Relaxed structures: LaCr2Si2C

In LaCr2Si2C, one Cr atom in 8 was replaced by Mn, Mo or Sb. All runs used one cell of 24 atoms, in which the atoms and the lattice relaxed.

LaCr2Si2C (P4/mmm), relaxed in PBEsol:
{"group": "P4/mmm", "cell": {"a": 3.967, "c": 5.383}, "sites": [["C", "1b", 0, 0, 0.5], ["Cr", "2e", 0, 0.5, 0.5], ["La", "1a", 0, 0, 0], ["Si", "2h", 0.5, 0.5, 0.2383]]}

LaCr2Si2C (P4/mmm), relaxed in HSE06:
{"group": "P4/mmm", "cell": {"a": 3.971, "c": 5.413}, "sites": [["C", "1b", 0, 0, 0.5], ["Cr", "2e", 0, 0.5, 0.5], ["La", "1a", 0, 0, 0], ["Si", "2h", 0.5, 0.5, 0.2364]]}

Mn substituting for Cr in LaCr2Si2C (P4/mmm), 1 in 8, spin-polarized, relaxed in PBEsol (doubtful):
{"group": "Immm", "cell": {"a": 7.92, "b": 7.933, "c": 10.762}, "sites": [["C", "4g", 0, 0.2499, 0], ["C", "4h", 0, 0.2505, 0.5], ["Cr", "2a", 0, 0, 0], ["Cr", "2c", 0, 0, 0.5], ["Cr", "2d", 0, 0.5, 0], ["Cr", "8n", 0.2489, 0.2506, 0.5], ["La", "8l", 0, 0.2493, 0.2499], ["Mn", "2b", 0, 0.5, 0.5], ["Si", "8m", 0.2481, 0.5, 0.3695], ["Si", "8m", 0.2491, 0.5, 0.1308]]}

Mn substituting for Cr in LaCr2Si2C (P4/mmm), 1 in 8, spin-polarized, relaxed in HSE06 (doubtful):
{"group": "Immm", "cell": {"a": 8.111, "b": 8.126, "c": 11.142}, "sites": [["C", "4g", 0, 0.2502, 0], ["C", "4h", 0, 0.2481, 0.5], ["Cr", "2a", 0, 0, 0], ["Cr", "2c", 0, 0, 0.5], ["Cr", "2d", 0, 0.5, 0], ["Cr", "8n", 0.2499, 0.246, 0.5], ["La", "8l", 0, 0.2505, 0.2501], ["Mn", "2b", 0, 0.5, 0.5], ["Si", "8m", 0.2492, 0, 0.1415], ["Si", "8m", 0.2499, 0, 0.3584]]}

Mo substituting for Cr in LaCr2Si2C (P4/mmm), 1 in 8, spin-polarized, relaxed in PBEsol:
{"group": "Immm", "cell": {"a": 7.991, "b": 8.014, "c": 10.782}, "sites": [["C", "4g", 0, 0.2506, 0], ["C", "4h", 0, 0.2416, 0.5], ["Cr", "2a", 0, 0, 0], ["Cr", "2c", 0, 0, 0.5], ["Cr", "2d", 0, 0.5, 0], ["Cr", "8n", 0.2475, 0.2516, 0], ["La", "8l", 0, 0.2509, 0.2503], ["Mo", "2b", 0, 0.5, 0.5], ["Si", "8m", 0.2424, 0, 0.1332], ["Si", "8m", 0.2492, 0, 0.3692]]}

Mo substituting for Cr in LaCr2Si2C (P4/mmm), 1 in 8, spin-polarized, relaxed in HSE06 (doubtful):
{"group": "Immm", "cell": {"a": 8.126, "b": 8.13, "c": 11.155}, "sites": [["C", "4g", 0, 0.2505, 0], ["C", "4h", 0, 0.2459, 0.5], ["Cr", "2a", 0, 0, 0], ["Cr", "2c", 0, 0, 0.5], ["Cr", "2d", 0, 0.5, 0], ["Cr", "8n", 0.2451, 0.252, 0], ["La", "8l", 0, 0.2506, 0.2514], ["Mo", "2b", 0, 0.5, 0.5], ["Si", "8m", 0.2496, 0, 0.1401], ["Si", "8m", 0.2498, 0.5, 0.1412]]}

Sb substituting for Cr in LaCr2Si2C (P4/mmm), 1 in 8, spin-polarized, relaxed in PBEsol:
{"group": "Immm", "cell": {"a": 7.976, "b": 8.219, "c": 10.787}, "sites": [["C", "4g", 0, 0.253, 0], ["C", "4h", 0, 0.2287, 0.5], ["Cr", "2a", 0, 0, 0], ["Cr", "2c", 0, 0, 0.5], ["Cr", "2d", 0, 0.5, 0], ["Cr", "8n", 0.2486, 0.2587, 0], ["La", "8l", 0, 0.2542, 0.2526], ["Sb", "2b", 0, 0.5, 0.5], ["Si", "8m", 0.2287, 0, 0.1394], ["Si", "8m", 0.249, 0.5, 0.1319]]}
